Rb2Au6SnPb (R3m)

This crystal was built from RbAu3Si (R3m) by replacing 50% of the Si by Sn in an ordered pattern, then replacing Si by Pb.

Method
The geometry is from r2SCAN (VASP, 500 eV cutoff) under symmetry constraints. Single-point runs followed with TASK (VASP). Values from PBEsol (GPAW) follow a separate relaxation.

Computing times, on virtual CPUs of a shared Intel Xeon server
Method | k-points | One run
r2SCAN (VASP) | 6×6×6 | not given
PBEsol (GPAW) | 6×6×6 | 3.2 min on 4 CPUs
LAK (VASP) | 6×6×6 | not given
TASK (VASP) | 6×6×6 | not given
HSE06 (VASP) | 6×6×6 | not given
One run is the wall time to compute the 10-atom cell from scratch, at fixed geometry with those k-points, plus any analysis of its bands, orbitals and charges, which differs between methods. HSE06 (VASP) takes its exact exchange from every second k-point along each axis.

A machine-learned potential finds that this structure, once disturbed, distorts and gains at least 42 meV per atom. Spin-orbit coupling is left out of the properties listed below, though the crystal holds Pb. Optical values are for the mean permittivity over polarisations, from direct transitions, broadened by 0.1 eV or more, and lack excitons, local fields and phonons. They have a k-mesh of their own, which can leave them a few per cent off. The onset of absorption is not the band gap. In tests on known crystals, it was typically 23% too low in PBEsol and 8% too low in r2SCAN. TASK is a meta-GGA for band gaps, whose exchange depends strongly on the kinetic energy density, with LDA correlation.

Structure
The crystal is trigonal (R3m). Its primitive cell in JSON:
{"lattice_angstrom": [[-7.2175, 0.0, 0.0], [3.6088, -6.2506, 0.0], [0.0, 4.1671, 6.4539]], "species": ["Sn", "Pb", "Rb", "Rb", "Au", "Au", "Au", "Au", "Au", "Au"], "fractional": [[0.2991, 0.5982, 0.8973], [0.7985, 0.5969, 0.3954], [0.0041, 0.0082, 0.0123], [0.4992, 0.9985, 0.4977], [0.0496, 0.4868, 0.5363], [0.5417, 0.475, 0.0167], [0.0496, 0.0992, 0.5363], [0.5417, 0.0834, 0.0167], [0.4372, 0.4868, 0.5363], [0.9333, 0.475, 0.0167]]}

Stability
At 0 K, the machine-learned potential PET-OMat-S finds almost no stiffness against one strain.

Properties
Method | Band gap (eV) | Formation energy (eV/atom) | Volume per atom (Å³) | Onset of strong absorption (10 per μm), in eV
r2SCAN | 0.00 | −0.217 | 29.12 | n/a
PBEsol | 0.00 | −0.110 | 28.26 | n/a
TASK | 0.19 | n/a | n/a | 0.82

It has no band gap in r2SCAN.